Relaxed structures: LiBi

In LiBi, every Bi atom was replaced by Mg, As or Sb. Each began in the structure of LiBi, and the atoms and the lattice relaxed within its symmetry.

LiBi (P4/mmm), relaxed in PBEsol (VASP):
{"group": "P4/mmm", "cell": {"a": 3.299, "c": 4.248}, "sites": [["Bi", "1a", 0, 0, 0], ["Li", "1d", 0.5, 0.5, 0.5]]}

LiBi (P4/mmm), relaxed in WC (GPAW):
{"group": "P4/mmm", "cell": {"a": 3.309, "c": 4.276}, "sites": [["Bi", "1a", 0, 0, 0], ["Li", "1d", 0.5, 0.5, 0.5]]}

LiBi (P4/mmm), relaxed in vdW-DF (SIESTA):
{"group": "P4/mmm", "cell": {"a": 3.435, "c": 4.35}, "sites": [["Bi", "1a", 0, 0, 0], ["Li", "1d", 0.5, 0.5, 0.5]]}

LiMg (P4/mmm), relaxed in PBEsol (VASP) (doubtful: the k-mesh, or the interpolation on it, may be too coarse):
{"group": "P4/mmm", "cell": {"a": 3.371, "c": 3.5}, "sites": [["Li", "1d", 0.5, 0.5, 0.5], ["Mg", "1a", 0, 0, 0]]}

LiMg (P4/mmm), relaxed in vdW-DF (SIESTA) (doubtful: the k-mesh, or the interpolation on it, may be too coarse):
{"group": "P4/mmm", "cell": {"a": 3.425, "c": 3.532}, "sites": [["Li", "1d", 0.5, 0.5, 0.5], ["Mg", "1a", 0, 0, 0]]}

LiAs (P4/mmm), relaxed in PBEsol (VASP):
{"group": "P4/mmm", "cell": {"a": 2.805, "c": 4.001}, "sites": [["As", "1a", 0, 0, 0], ["Li", "1d", 0.5, 0.5, 0.5]]}

LiAs (P4/mmm), relaxed in WC (GPAW):
{"group": "P4/mmm", "cell": {"a": 2.818, "c": 4.029}, "sites": [["As", "1a", 0, 0, 0], ["Li", "1d", 0.5, 0.5, 0.5]]}

LiAs (P4/mmm), relaxed in r2SCAN (GPAW):
{"group": "P4/mmm", "cell": {"a": 2.827, "c": 4.044}, "sites": [["As", "1a", 0, 0, 0], ["Li", "1d", 0.5, 0.5, 0.5]]}

LiAs (P4/mmm), relaxed in vdW-DF (SIESTA):
{"group": "P4/mmm", "cell": {"a": 2.939, "c": 4.092}, "sites": [["As", "1a", 0, 0, 0], ["Li", "1d", 0.5, 0.5, 0.5]]}

LiSb (P4/mmm), relaxed in WC (GPAW):
{"group": "P4/mmm", "cell": {"a": 3.139, "c": 4.304}, "sites": [["Li", "1d", 0.5, 0.5, 0.5], ["Sb", "1a", 0, 0, 0]]}

LiSb (P4/mmm), relaxed in r2SCAN (GPAW):
{"group": "P4/mmm", "cell": {"a": 3.153, "c": 4.373}, "sites": [["Li", "1d", 0.5, 0.5, 0.5], ["Sb", "1a", 0, 0, 0]]}

LiSb (P4/mmm), relaxed in vdW-DF (SIESTA):
{"group": "P4/mmm", "cell": {"a": 3.275, "c": 4.368}, "sites": [["Li", "1d", 0.5, 0.5, 0.5], ["Sb", "1a", 0, 0, 0]]}

LiMg (P4/mmm), held on the lattice of LiBi, relaxed in PBEsol (VASP):
{"group": "P4/mmm", "cell": {"a": 3.299, "c": 4.248}, "sites": [["Li", "1d", 0.5, 0.5, 0.5], ["Mg", "1a", 0, 0, 0]]}

LiMg (P4/mmm), held on the lattice of LiBi, relaxed in WC (GPAW):
{"group": "P4/mmm", "cell": {"a": 3.309, "c": 4.275}, "sites": [["Li", "1d", 0.5, 0.5, 0.5], ["Mg", "1a", 0, 0, 0]]}

LiMg (P4/mmm), held on the lattice of LiBi, relaxed in r2SCAN (GPAW):
{"group": "P4/mmm", "cell": {"a": 3.321, "c": 4.364}, "sites": [["Li", "1d", 0.5, 0.5, 0.5], ["Mg", "1a", 0, 0, 0]]}

LiMg (P4/mmm), held on the lattice of LiBi, relaxed in vdW-DF (SIESTA):
{"group": "P4/mmm", "cell": {"a": 3.435, "c": 4.351}, "sites": [["Li", "1d", 0.5, 0.5, 0.5], ["Mg", "1a", 0, 0, 0]]}
